Relaxed structures: HfSn3Se8

Sheets with different numbers of (0001) layers were taken from layered HfSn3Se8, stacked as in the bulk. Each sheet stands free in vacuum, and its atoms and in-plane lattice relaxed.

HfSn3Se8 (P-3m1), relaxed in PBE+D3(BJ) (GPAW):
{"group": "P-3m1", "cell": {"a": 7.63, "c": 6.027}, "sites": [["Hf", "1a", 0, 0, 0], ["Se", "2d", "1/3", "2/3", 0.2618], ["Se", "6i", 0.1638, 0.3277, 0.7342], ["Sn", "3e", 0, 0.5, 0]]}

A sheet of HfSn3Se8 (P-3m1), 1 layer, relaxed in PBE+D3(BJ) (GPAW):
12
Lattice="7.609 0 0 -3.8045 6.5896 0 0 0 16.2034" pbc="T T F"
Se 1.902 1.098 6.512
Se 5.707 1.129 6.494
Se -0.027 4.377 6.494
Se 3.831 4.377 6.494
Sn 0 0 8.102
Sn 3.804 0 8.102
Hf -1.902 3.295 8.102
Sn 1.902 3.295 8.102
Se -0.027 2.212 9.71
Se 3.831 2.212 9.71
Se -1.902 5.46 9.71
Se 1.902 5.491 9.691

A sheet of HfSn3Se8 (P-3m1), 2 layers, relaxed in PBE+D3(BJ) (GPAW):
24
Lattice="7.617 0 0 -3.8085 6.5965 0 0 0 22.2291" pbc="T T F"
Se 1.904 1.099 6.498
Se 5.713 1.144 6.476
Se -0.039 4.375 6.476
Se 3.847 4.375 6.476
Hf -1.904 3.298 8.11
Sn 1.904 3.307 8.074
Sn 0.007 6.592 8.074
Sn 3.801 6.592 8.074
Se -0.021 2.211 9.689
Se 3.829 2.211 9.689
Se -1.904 5.473 9.689
Se 1.904 5.497 9.665
Se 5.713 1.123 12.54
Se -0.021 4.386 12.54
Se 3.829 4.386 12.54
Se 1.904 1.099 12.564
Hf -1.904 3.298 14.12
Sn 0.007 0.004 14.155
Sn 3.801 0.004 14.155
Sn 1.904 3.29 14.155
Se 1.904 5.497 15.731
Se -0.039 2.221 15.753
Se 3.847 2.221 15.753
Se -1.904 5.452 15.753

A sheet of HfSn3Se8 (P-3m1), 3 layers, relaxed in PBE+D3(BJ) (GPAW):
36
Lattice="7.6209 0 0 -3.8105 6.5999 0 0 0 28.2547" pbc="T T F"
Se 1.905 1.1 6.494
Se 5.716 1.145 6.473
Se -0.039 4.377 6.473
Se 3.85 4.377 6.473
Hf -1.905 3.3 8.106
Sn 1.905 3.308 8.069
Sn 0.007 6.596 8.069
Sn 3.803 6.596 8.069
Se -0.02 2.212 9.684
Se 3.831 2.212 9.684
Se -1.905 5.477 9.684
Se 1.905 5.5 9.661
Se 1.905 1.1 12.55
Se 5.716 1.138 12.522
Se -0.033 4.381 12.522
Se 3.843 4.381 12.522
Sn 0 0 14.127
Sn 3.81 0 14.127
Hf -1.905 3.3 14.127
Sn 1.905 3.3 14.127
Se -0.033 2.219 15.732
Se 3.843 2.219 15.732
Se -1.905 5.462 15.732
Se 1.905 5.5 15.705
Se 1.905 1.1 18.594
Se 5.716 1.123 18.571
Se -0.02 4.388 18.571
Se 3.831 4.388 18.571
Hf -1.905 3.3 20.149
Sn 0.007 0.004 20.185
Sn 3.803 0.004 20.185
Sn 1.905 3.292 20.185
Se -0.039 2.223 21.781
Se 3.85 2.223 21.781
Se -1.905 5.454 21.781
Se 1.905 5.5 21.76
